Mg2Sc2Mn (I4/mmm)

Mg2Sc2Mn was derived from Mg2Sc2Cu (I4/mmm) by replacing Cu by Mn.

Method
Structure relaxed by PBEsol in the program VASP. Relaxed separately: the machine-learned potential PET-OMat-S.

Computing times, on virtual CPUs of a shared Intel Xeon server
Method | k-points | One run
PBEsol (VASP) | 10×10×10 | not given
PET-OMat-S | n/a | under 1 s on 1 CPU
PBEsol+DMFT (w2dynamics) | 12×12×12 | 6.9 min on 8 CPUs
One run is the wall time to compute the 5-atom cell from scratch, at fixed geometry with those k-points, plus any analysis of its bands, orbitals and charges, which differs between methods. DMFT's k-points and times are for primitive cells, which can have fewer atoms, and one run covers its bands and all the iterations of its loop.

The formation energy's elemental references include antiferromagnetic fcc Mn. The density of states is a broadened average over interpolated bands, and can be 20% or more from the value at the Fermi level itself. Bulk Mg2Sc2Mn was computed with parallel spins. At its relaxed geometry under PBEsol, the lower of two antiparallel starts ends within 15 meV per magnetic atom, so the true order is left open.

Structure
Tetragonal, I4/mmm (No. 139), with a = 3.165 Å, c = 19.775 Å
Mg 4e (0, 0, 0.1951)
Sc 4e (0, 0, 0.4245)
Mn 2a (0, 0, 0)

Stability
At 0 K, PBEsol finds no imaginary vibration at the zone centre.

Properties
Formation energy (eV/atom): PBEsol gives −0.031, PET-OMat-S gives −0.042
Spin moment per atom (μB): PBEsol gives 0.17
Volume per atom (Å³): PBEsol gives 19.81, PET-OMat-S gives 20.53
Bulk modulus (GPa): PBEsol gives 59, PET-OMat-S gives 48
Density of states at E_F (states/eV per atom): PBEsol gives 0.83
Shear modulus (GPa): PBEsol gives 31, PET-OMat-S gives 27
Debye temperature from elasticity (K): PBEsol gives 379, PET-OMat-S gives 354
Highest phonon at Γ (cm⁻¹): PBEsol gives 257, PET-OMat-S gives 236

It has no band gap in PBEsol, and the states at the Fermi level are mainly Mn d and Sc d. Dynamical mean-field theory (PBEsol+DMFT in w2dynamics; U = 6 eV and J = 0.76 eV on Mn d) describes the paramagnet at 600 K. Such results depend on U and J. The paramagnet is a metal whose quasiparticles are damped, so its mass enhancement is rough. It has a mass enhancement of 1.7 and unscreened d moments of up to 1.2 μB.